Li2In4Bi2SeS3 (C2)

Li2In4Bi2SeS3 was modelled from CuIn2AsSe2 (I-4m2) by replacing As by Bi, then replacing Cu by Li, then replacing 75% of the Se by S in an ordered pattern.

We optimised the atoms and lattice with plane-wave r2SCAN, keeping the symmetry. For comparison we relaxed it with PBEsol and the machine-learned potential PET-OMAD-S.

Computing times, on virtual CPUs of a shared AMD EPYC server
Method | k-points | One run
r2SCAN | 5×5×5 | 3.4 min on 1 CPU
PBEsol | 5×5×5 | 2 min on 1 CPU
HSE06 | 5×5×5 | 2.6 min on 8 CPUs
PET-OMAD-S | n/a | under 1 s on 1 CPU
One run is the wall time to compute the 12-atom cell from scratch, at fixed geometry with those k-points, plus any analysis of its bands, orbitals and charges, which differs between methods.

The formation energy's elemental references include the S8 molecule. The density of states is a broadened average over interpolated bands, and can be 20% or more from the value at the Fermi level itself.

data_Li2In4Bi2SeS3
_symmetry_space_group_name_H-M 'C2'
_symmetry_Int_Tables_number 5
_cell_length_a 6.203
_cell_length_b 17.464
_cell_length_c 6.202
_cell_angle_alpha 90
_cell_angle_beta 90.29
_cell_angle_gamma 90
loop_
_atom_site_label
_atom_site_fract_x
_atom_site_fract_y
_atom_site_fract_z
Li1 0.2407 0.2535 0.2396
Bi1 0 0.4974 0
Bi2 0 0.9991 0.5
S1 0 0.8188 0
S2 0 0.3172 0.5
S3 0 0.1809 0
Se1 0 0.685 0.5
In1 0.2542 0.6024 0.2433
In2 0.2505 0.3949 0.7464

At 0 K, PBEsol finds no imaginary vibration at the zone centre.

Property | r2SCAN | PBEsol | PET-OMAD-S
Formation energy (eV/atom) | −0.676 | −0.506 | −0.514
Volume per atom (Å³) | 27.99 | 27.34 | 27.44
Bulk modulus (GPa) | 36 | 34 | 35
Density of states within 0.4 eV of E_F (states/eV per atom) | 0.09 | 0.12 | n/a
Shear modulus (GPa) | 16 | 13 | 12
Debye temperature from elasticity (K) | 190 | 174 | 163

It has no band gap in r2SCAN. It has none in HSE06 either. With 7×7×7 k-points in place of 5×5×5, r2SCAN gives a density of states within 0.4 eV of E_F of 0.12 states/eV per atom.